Relaxed structures: K2TaNbO6

One point defect at a time was put into K2TaNbO6: O vacancy (site 1 of 5); O vacancy (site 4 of 5); O vacancy (site 5 of 5). The perfect cell has 30 atoms. Its lattice was held, and the atoms relaxed.

A neutral O vacancy (site 1 of 5) in K2TaNbO6 (Pm), 30-atom cell, spin-polarized, relaxed in PBEsol:
29
Lattice="3.9783 0 4.0185 0 7.9576 0 -7.9566 0 4.0185" pbc="T T T"
O -0.002 0 1.954
K -1.991 2.055 1.972
O 0 3.979 1.958
K -1.991 5.903 1.972
O -5.963 0 3.889
Ta -7.831 0 3.965
Ta -3.979 0 3.977
O -1.995 0 4.026
Ta -0.126 0 3.985
O 0.067 1.948 3.961
O 3.912 1.948 3.971
O -3.978 1.969 3.967
O -5.985 3.979 3.964
Nb -3.978 3.979 3.965
O -1.971 3.979 3.971
Nb 0.014 3.979 3.964
O 1.989 3.979 3.967
O -3.978 5.988 3.967
O 0.067 6.01 3.961
O 3.912 6.009 3.971
O -4.073 0 5.995
O 0.094 0 5.953
K -5.965 2.055 5.965
K -1.989 2.062 5.977
O -3.982 3.979 5.979
O 0.004 3.979 5.975
K -5.965 5.902 5.965
K -1.989 5.895 5.977
Nb -3.992 3.979 7.985

A neutral O vacancy (site 4 of 5) in K2TaNbO6 (Pm), 30-atom cell, spin-polarized, relaxed in PBEsol:
29
Lattice="3.9783 0 4.0185 0 7.9576 0 -7.9566 0 4.0185" pbc="T T T"
O 0 0 1.958
K -1.997 1.927 1.993
O 0.004 3.979 1.962
K -1.997 6.03 1.993
O -5.961 3.979 3.846
Nb -7.785 3.979 3.949
O -5.992 0 3.964
Ta -3.979 0 3.967
O -1.966 0 3.972
Ta 0.018 0 3.966
O 1.989 0 3.968
O -3.978 1.991 3.967
O 0.085 2.02 3.953
O 3.891 2.021 3.983
Nb -3.977 3.979 3.961
Nb -0.172 3.979 3.977
O 0.085 5.937 3.953
O 3.891 5.937 3.983
O -3.978 5.967 3.967
O -1.994 3.979 4.103
K -5.96 1.928 5.94
O 0.14 3.979 5.938
K -5.96 6.03 5.94
O -3.985 0 5.981
O 0.006 0 5.973
K -1.989 1.937 5.976
O -4.115 3.979 6.019
K -1.989 6.021 5.976
Ta -3.998 0 7.987

A neutral O vacancy (site 5 of 5) in K2TaNbO6 (Pm), 30-atom cell, spin-polarized, relaxed in PBEsol:
29
Lattice="3.9783 0 4.0185 0 7.9576 0 -7.9566 0 4.0185" pbc="T T T"
O -0.014 2.021 0.021
O -0.014 5.937 0.021
O 0 0 1.959
K -2.019 1.922 1.97
K -2.019 6.035 1.97
O -1.947 3.979 3.822
O 0.014 2.02 3.898
O 0.014 5.937 3.898
O -5.971 0 3.975
Ta -3.978 0 3.968
O -1.986 0 3.961
Ta 0.002 0 3.951
O 1.989 0 3.968
O -3.978 1.99 3.968
Nb -3.976 3.979 3.967
O 1.987 3.979 3.963
O -3.978 5.968 3.968
O -6.009 3.979 4.109
Nb -0.012 3.979 4.169
O -3.976 0 6.004
O -0.003 0 5.952
K -5.937 1.923 5.966
K -1.989 1.923 5.977
O -3.859 3.979 5.959
O -0.126 3.979 5.994
K -5.937 6.035 5.966
K -1.989 6.035 5.977
Nb -3.963 3.979 7.784
Ta -3.981 0 8.004
